Computed properties of Si3Ge2C7 (Cm)

This crystal was derived from Si5C7 (Cm; itself made from C by substitution) by replacing 40% of the Si by Ge in an ordered pattern.

We optimised the atoms and lattice with plane-wave r2SCAN in our DFT code, keeping the symmetry. For comparison we relaxed it with the machine-learned potential PET-MAD-S 1.6.

Computing times, on virtual CPUs of a shared Intel Xeon (Granite Rapids) server
Method | k-points | One run
r2SCAN (our DFT code) | 12×5×12 | 6.6 min on 2 CPUs
r2SCAN (GPAW) | 12×5×12 | not given
r2SCAN (our DFT code, second run) | 12×5×12 | 5.1 min on 1 CPU
PET-MAD-S 1.6 | n/a | under 1 s on 1 CPU
One run is the wall time to compute the 12-atom cell from scratch, at fixed geometry with those k-points, plus any analysis of its bands, orbitals and charges, which differs between methods.

A machine-learned potential finds that this structure, once disturbed, distorts and gains at least 26 meV per atom. The formation energy's elemental references include diamond-cubic C. The density of states is a broadened average over interpolated bands, and can be 20% or more from the value at the Fermi level itself.

Monoclinic, Cm (No. 8), with a = 13.023 Å, b = 2.820 Å, c = 7.532 Å, β = 100.7°
C 2a (0.9653, 0, 0.064), 2a (0.6575, 0, 0.294), 2a (0.2154, 0, 0.283), 2a (0.3132, 0, 0.244), 2a (0.3960, 0, 0.684), 2a (0.9238, 0, 0.624), 2a (0.9883, 0, 0.482)
Si 2a (0.5551, 0, 0.068), 2a (0.8989, 0, 0.259), 2a (0.6658, 0, 0.838)
Ge 2a (0.5878, 0, 0.510), 2a (0.3329, 0, 0.899)

Property | r2SCAN | PET-MAD-S 1.6
Formation energy (eV/atom) | 0.571 | 0.588
Volume per atom (Å³) | 11.33 | 11.45
Density of states within 0.4 eV of E_F (states/eV per atom) | 0.11 | n/a

It has no band gap in r2SCAN. The tight-binding model GFN1-xTB has no result, as it relaxes the crystal to another structure.

At 0 K, PET-MAD-S 1.6 finds it unstable, with imaginary vibration at the zone centre (down to 74i cm⁻¹). In r2SCAN it is unstable against its elements.